Relaxed structures: BaAu3Si

In BaAu3Si, every Si atom was replaced by Ga or Ge. Each began in the structure of BaAu3Si, and the atoms and the lattice relaxed within its symmetry.

BaAu3Si (I4mm), relaxed in r2SCAN+SOC (our DFT code):
{"group": "I4mm", "cell": {"a": 4.69, "c": 10.188}, "sites": [["Au", "2a", 0, 0, 0.5891], ["Au", "4b", 0, 0.5, 0.2603], ["Ba", "2a", 0, 0, 0.9994], ["Si", "2a", 0, 0, 0.3479]]}

BaAu3Si (I4mm), relaxed in TM (VASP):
{"group": "I4mm", "cell": {"a": 4.662, "c": 10.095}, "sites": [["Au", "2a", 0, 0, 0.5904], ["Au", "4b", 0, 0.5, 0.2594], ["Ba", "2a", 0, 0, 0.9997], ["Si", "2a", 0, 0, 0.3482]]}

BaAu3Ga (I4mm), relaxed in r2SCAN+SOC (our DFT code):
{"group": "I4mm", "cell": {"a": 4.789, "c": 10.154}, "sites": [["Au", "2a", 0, 0, 0.6001], ["Au", "4b", 0, 0.5, 0.2539], ["Ba", "2a", 0, 0, 0.9972], ["Ga", "2a", 0, 0, 0.352]]}

BaAu3Ga (I4mm), relaxed in TM (VASP):
{"group": "I4mm", "cell": {"a": 4.734, "c": 10.199}, "sites": [["Au", "2a", 0, 0, 0.5999], ["Au", "4b", 0, 0.5, 0.2529], ["Ba", "2a", 0, 0, 0.9975], ["Ga", "2a", 0, 0, 0.354]]}

BaAu3Ge (I4mm), relaxed in r2SCAN+SOC (our DFT code):
{"group": "I4mm", "cell": {"a": 4.786, "c": 10.147}, "sites": [["Au", "2a", 0, 0, 0.6008], ["Au", "4b", 0, 0.5, 0.2548], ["Ba", "2a", 0, 0, 0.9967], ["Ge", "2a", 0, 0, 0.35]]}

BaAu3Ga (I4mm), held on the lattice of BaAu3Si, relaxed in r2SCAN (our DFT code):
{"group": "I4mm", "cell": {"a": 4.713, "c": 10.194}, "sites": [["Au", "2a", 0, 0, 0.5976], ["Au", "4b", 0, 0.5, 0.2543], ["Ba", "2a", 0, 0, 0.9978], ["Ga", "2a", 0, 0, 0.353]]}

BaAu3Ga (I4mm), held on the lattice of BaAu3Si, relaxed in PBEsol (our DFT code):
{"group": "I4mm", "cell": {"a": 4.661, "c": 10.055}, "sites": [["Au", "2a", 0, 0, 0.5998], ["Au", "4b", 0, 0.5, 0.2525], ["Ba", "2a", 0, 0, 0.9977], ["Ga", "2a", 0, 0, 0.3546]]}

BaAu3Ga (I4mm), held on the lattice of BaAu3Si, relaxed in r2SCAN+SOC (our DFT code):
{"group": "I4mm", "cell": {"a": 4.689, "c": 10.189}, "sites": [["Au", "2a", 0, 0, 0.5987], ["Au", "4b", 0, 0.5, 0.2532], ["Ba", "2a", 0, 0, 0.9977], ["Ga", "2a", 0, 0, 0.3544]]}

BaAu3Ga (I4mm), held on the lattice of BaAu3Si, relaxed in TM (VASP):
{"group": "I4mm", "cell": {"a": 4.661, "c": 10.096}, "sites": [["Au", "2a", 0, 0, 0.5994], ["Au", "4b", 0, 0.5, 0.2525], ["Ba", "2a", 0, 0, 0.9975], ["Ga", "2a", 0, 0, 0.3552]]}
